Crystal record: NbMoC2 (P-6)

This crystal was built from MoC (P-6m2) by replacing 50% of the Mo by Nb in an ordered pattern, then rearranging the Nb and Mo atoms into a pattern of space group P-6.

How was it computed?
Structure relaxed by r2SCAN in our DFT code. Also run on that structure: the hybrid HSE06 (our DFT code). Relaxed separately: PBEsol (GPAW).

Computing times, on virtual CPUs of a shared AMD EPYC server
Method | k-points | One run
r2SCAN (our DFT code) | 8×8×6 | 72 s on 1 CPU
r2SCAN (VASP) | 8×8×6 | not given
PBEsol (GPAW) | 8×8×6 | not given
r2SCAN+D3(BJ)-ATM (our DFT code) | 8×8×6 | 46 s on 1 CPU
OFR2 (VASP) | 8×8×6 | not given
HSE06 (our DFT code) | 8×8×6 | 1.7 min on 8 CPUs
HSEsol (our DFT code) | 8×8×6 | 88 s on 8 CPUs
One run is the wall time to compute the 12-atom cell from scratch, at fixed geometry with those k-points, plus any analysis of its bands, orbitals and charges, which differs between methods.

The formation energy's elemental references include diamond-cubic C. HSE06 tends to make a metal's bands too wide and its moments too large, so a GGA is often nearer to measurement. The density of states is a broadened average over interpolated bands, and can be 20% or more from the value at the Fermi level itself. A review of the runs doubts the density of states, as the average over energy may be far from the value at the Fermi level itself, and can even change the other way.

Where are the atoms?
data_NbMoC2
_symmetry_space_group_name_H-M 'P-6'
_symmetry_Int_Tables_number 174
_cell_length_a 5.161
_cell_length_b 5.161
_cell_length_c 5.69
_cell_angle_alpha 90
_cell_angle_beta 90
_cell_angle_gamma 120
loop_
_atom_site_label
_atom_site_fract_x
_atom_site_fract_y
_atom_site_fract_z
C1 0.3431 0.0052 0.2463
Nb1 0 0 0.5
Nb2 0 0 0
Nb3 0.3333 0.6667 0.5
Mo1 0.3333 0.6667 0
Mo2 0.6667 0.3333 0.5
Mo3 0.6667 0.3333 0

What does the calculation predict?
Property | r2SCAN | HSE06 | PBEsol
Formation energy (eV/atom) | −0.223 | n/a | −0.214
Volume per atom (Å³) | 10.94 | n/a | 10.68
Density of states within 0.4 eV of E_F (states/eV per atom) | 0.55 | 0.46 | 0.56

It has no band gap in r2SCAN, and the states at the Fermi level are mainly Mo d and Nb d. It has none in HSE06 or HSEsol either.

What is known of its stability?
At 0 K, the machine-learned potential PET-OMat-S finds no imaginary vibration in a supercell of 48 atoms. In r2SCAN another ordering, of space group P-6m2, lies 12 meV/atom lower.